Relaxed structures: Hf2CoNi3Si4

A uniaxial stress strained Hf2CoNi3Si4 along [100]. Positive strain is tensile. Indices refer to the conventional cell of the ordered crystal (C222). On the tetragonal axes of the simpler crystal in which Co and Ni aren't told apart, [100] is of the type <110>. The atoms and the rest of the lattice relaxed, so that the only stress is the imposed one.

Hf2CoNi3Si4 (C222), spin-polarized, relaxed in PBEsol (VASP):
{"group": "C222", "cell": {"a": 5.23, "b": 9.63, "c": 5.228}, "sites": [["Co", "2b", 0, 0.5, 0], ["Hf", "4k", 0.25, 0.25, 0.7515], ["Ni", "2a", 0, 0, 0], ["Ni", "2c", 0, 0.5, 0.5], ["Ni", "2d", 0, 0, 0.5], ["Si", "8l", 0.2485, 0.369, 0.249]]}

Hf2CoNi3Si4 (C222), -1% uniaxial strain along [100], spin-polarized, relaxed in PBEsol (VASP):
{"group": "C222", "cell": {"a": 5.177, "b": 9.674, "c": 5.233}, "sites": [["Co", "2b", 0, 0.5, 0], ["Hf", "4k", 0.25, 0.25, 0.7515], ["Ni", "2a", 0, 0, 0], ["Ni", "2c", 0, 0.5, 0.5], ["Ni", "2d", 0, 0, 0.5], ["Si", "8l", 0.2485, 0.3685, 0.2489]]}

Hf2CoNi3Si4 (C222), -2% uniaxial strain along [100], spin-polarized, relaxed in PBEsol (VASP):
{"group": "C222", "cell": {"a": 5.125, "b": 9.716, "c": 5.239}, "sites": [["Co", "2b", 0, 0.5, 0], ["Hf", "4k", 0.25, 0.25, 0.7515], ["Ni", "2a", 0, 0, 0], ["Ni", "2c", 0, 0.5, 0.5], ["Ni", "2d", 0, 0, 0.5], ["Si", "8l", 0.2486, 0.368, 0.2489]]}

Hf2CoNi3Si4 (C222), -3% uniaxial strain along [100], spin-polarized, relaxed in PBEsol (VASP):
{"group": "C222", "cell": {"a": 5.073, "b": 9.756, "c": 5.246}, "sites": [["Co", "2b", 0, 0.5, 0], ["Hf", "4k", 0.25, 0.25, 0.7515], ["Ni", "2a", 0, 0, 0], ["Ni", "2c", 0, 0.5, 0.5], ["Ni", "2d", 0, 0, 0.5], ["Si", "8l", 0.2486, 0.3676, 0.2489]]}

Hf2CoNi3Si4 (C222), -3% uniaxial strain along [100], other dimensions held, spin-polarized, relaxed in PBEsol (VASP):
{"group": "C222", "cell": {"a": 5.073, "b": 9.63, "c": 5.228}, "sites": [["Co", "2b", 0, 0.5, 0], ["Hf", "4k", 0.25, 0.25, 0.7515], ["Ni", "2a", 0, 0, 0], ["Ni", "2c", 0, 0.5, 0.5], ["Ni", "2d", 0, 0, 0.5], ["Si", "8l", 0.2486, 0.3679, 0.249]]}
